Relaxed structures: TiTaGe2Si2

In TiTaGe2Si2, every Ta atom was replaced by V or Nb. Each began in the structure of TiTaGe2Si2, and the atoms and the lattice relaxed within its symmetry.

TiTaGe2Si2 (F222), relaxed in TPSS (VASP):
{"group": "F222", "cell": {"a": 4.885, "b": 8.42, "c": 8.752}, "sites": [["Ge", "8i", 0.25, 0.0912, 0.25], ["Si", "8f", 0, 0.1631, 0], ["Ta", "4b", 0, 0, 0.5], ["Ti", "4d", 0.25, 0.25, 0.75]]}

TiTaGe2Si2 (F222), relaxed in AM05 (SIESTA):
{"group": "F222", "cell": {"a": 4.859, "b": 8.377, "c": 8.732}, "sites": [["Ge", "8i", 0.25, 0.0913, 0.25], ["Si", "8f", 0, 0.1626, 0], ["Ta", "4b", 0, 0, 0.5], ["Ti", "4d", 0.25, 0.25, 0.75]]}

TiVGe2Si2 (F222), relaxed in AM05 (SIESTA):
{"group": "F222", "cell": {"a": 4.768, "b": 8.215, "c": 8.56}, "sites": [["Ge", "8i", 0.25, 0.0864, 0.25], ["Si", "8f", 0, 0.1651, 0], ["Ti", "4d", 0.25, 0.25, 0.75], ["V", "4b", 0, 0, 0.5]]}

TiNbGe2Si2 (F222), relaxed in TPSS (VASP):
{"group": "F222", "cell": {"a": 4.897, "b": 8.443, "c": 8.767}, "sites": [["Ge", "8i", 0.25, 0.0911, 0.25], ["Nb", "4b", 0, 0, 0.5], ["Si", "8f", 0, 0.1633, 0], ["Ti", "4d", 0.25, 0.25, 0.75]]}

TiNbGe2Si2 (F222), relaxed in AM05 (SIESTA):
{"group": "F222", "cell": {"a": 4.866, "b": 8.393, "c": 8.74}, "sites": [["Ge", "8i", 0.25, 0.0909, 0.25], ["Nb", "4b", 0, 0, 0.5], ["Si", "8f", 0, 0.163, 0], ["Ti", "4d", 0.25, 0.25, 0.75]]}

TiVGe2Si2 (F222), held on the lattice of TiTaGe2Si2, relaxed in r2SCAN (VASP):
{"group": "F222", "cell": {"a": 4.885, "b": 8.483, "c": 8.72}, "sites": [["Ge", "8i", 0.25, 0.0882, 0.25], ["Si", "8f", 0, 0.163, 0], ["Ti", "4d", 0.25, 0.25, 0.75], ["V", "4b", 0, 0, 0.5]]}

TiVGe2Si2 (F222), held on the lattice of TiTaGe2Si2, relaxed in PBEsol (VASP):
{"group": "F222", "cell": {"a": 4.867, "b": 8.406, "c": 8.706}, "sites": [["Ge", "8i", 0.25, 0.0867, 0.25], ["Si", "8f", 0, 0.1652, 0], ["Ti", "4d", 0.25, 0.25, 0.75], ["V", "4b", 0, 0, 0.5]]}

TiVGe2Si2 (F222), held on the lattice of TiTaGe2Si2, relaxed in AM05 (SIESTA):
{"group": "F222", "cell": {"a": 4.859, "b": 8.378, "c": 8.732}, "sites": [["Ge", "8i", 0.25, 0.0866, 0.25], ["Si", "8f", 0, 0.1649, 0], ["Ti", "4d", 0.25, 0.25, 0.75], ["V", "4b", 0, 0, 0.5]]}
